TmCo2As2 (P4/nmm)

The starting structure is that of CeNi2As2 (P4/nmm), with Ce replaced by Tm, and Ni replaced by Co.

VASP relaxed the atoms and the lattice in PBE, with PBE PAW potentials (Co, As, Tm_3), a 520 eV cutoff, Gaussian smearing of 0.1 eV and 7×7×3 k-points along the computed cell's own vectors. The spins are collinear and spin–orbit coupling is left out, so no moment has an orbital part. An atom's moment is the part within a sphere round it, so the atoms' moments needn't add up to the cell's. In a test, such moments on V to Ni lay typically 0.2 to 0.4 μB from measured ordered moments. In a test, a search of spin orders like the one below ended with antiparallel spins for three in four known antiferromagnets, and with parallel ones for seven in eight ferromagnets.

Computing times, on virtual CPUs of a shared Intel Xeon server
Method | k-points | Work | Runs | Total CPU time
PBE (VASP) | 7×7×3 | 1 cell of 10 atoms, relaxed | 5 | 1.8 h
A total includes any relaxation, mostly from another method's geometry, and further runs for band edges, spin states, other properties or references, whose cells and meshes can differ.

The 4f electrons of Tm are frozen in the core, as in Tm³⁺, so no computed moment includes theirs. By Hund's rules the free ion has 7 μB, from spin and orbit together, and a crystal's field can lower that. The PBE formation energy is against the pure elements, each relaxed by the same method, and has no fitted corrections. In a test on known compounds, such values lay typically 0.05 eV per atom from measured enthalpies, and over 0.18 in one case of ten. It doesn't show whether the crystal is stable against other compounds.

The crystal is tetragonal, P4/nmm (No. 129, origin choice 1), with a = 4.064 Å, c = 9.378 Å. These and the sites are of the conventional cell, and the computed one has 10 atoms.

Element | Site | Position | Spin moment in PBE, without the 4f electrons of Tm (μB)
Co | 2c | 0, 1/2, 0.1200 | −0.04
Co | 2b | 0, 0, 1/2 | 0.60
As | 2c | 0, 1/2, 0.3656 | 0.00
As | 2a | 0, 0, 0 | 0.00
Tm | 2c | 1/2, 0, 0.2500 | −0.01

Property | Method and value
Net spin moment of the 10-atom cell, without the 4f electrons of Tm | PBE gives 1.07 μB
Formation energy | PBE gives −0.686 eV/atom
Volume | PBE gives 15.49 Å³ per atom

In PBE the state given has parallel spins, and no gap or one of under 0.1 eV. Its spins started with sizes of 2.5 μB on Co. The crystal was first relaxed from a start with parallel spins, and two other patterns of signs were then tried at that geometry. The first state is the one given. The nearest other had antiparallel spins that cancel, and lay within 1 meV per atom of Co of it, above or below. So small a difference leaves the true order open. The relaxation kept the symmetry of the atoms and their starting spins. Any distortions of under 0.02 Å were then averaged out.